Relaxed structures: CaZn3O4

The Ca and Zn atoms of CaZn3O4 were arranged in different patterns on the sites that they share. All patterns used one cell of 16 atoms with 8 of these sites, and the atoms and the lattice relaxed.

CaZn3O4 (P1), relaxed in PBEsol (VASP):
16
Lattice="6.0635 1.686 0.0362 3.3479 -1.6868 5.1235 2.716 -3.3728 -5.087" pbc="T T T"
O 7.472 -1.687 -3.616
O 4.021 -1.687 -3.127
Zn 4.132 -3.373 -2.096
Zn 6.907 -1.687 -1.694
O 5.923 -3.373 -1.095
O 5.923 0 -1.095
O 8.669 -1.687 -0.866
Ca 8.898 -3.373 0.429
Ca 2.834 -1.686 0.393
Zn 5.68 -3.374 0.953
Zn 5.68 -0.001 0.953
O 4.756 -1.687 1.471
O 7.368 -0.001 1.996
Zn 7.48 -1.687 3.027
Zn 4.192 -1.687 3.393
O 5.953 -1.687 4.222

CaZn3O4 (P1), relaxed in vdW-DF (SIESTA):
16
Lattice="6.2215 1.7315 0.0125 3.4138 -1.7305 5.2554 2.8074 -3.4628 -5.2436" pbc="T T T"
O 7.648 -1.731 -3.759
O 4.144 -1.731 -3.245
Zn 4.253 -3.462 -2.168
Zn 7.112 -1.732 -1.776
O 6.102 -3.462 -1.146
O 6.102 0 -1.145
O 8.921 -1.731 -0.914
Ca 9.103 -3.462 0.397
Ca 2.881 -1.731 0.385
Zn 5.81 -3.462 0.967
Zn 5.81 0 0.968
O 4.841 -1.731 1.484
O 7.558 0.001 2.011
Zn 7.667 -1.73 3.088
Zn 4.305 -1.731 3.467
O 6.113 -1.73 4.329
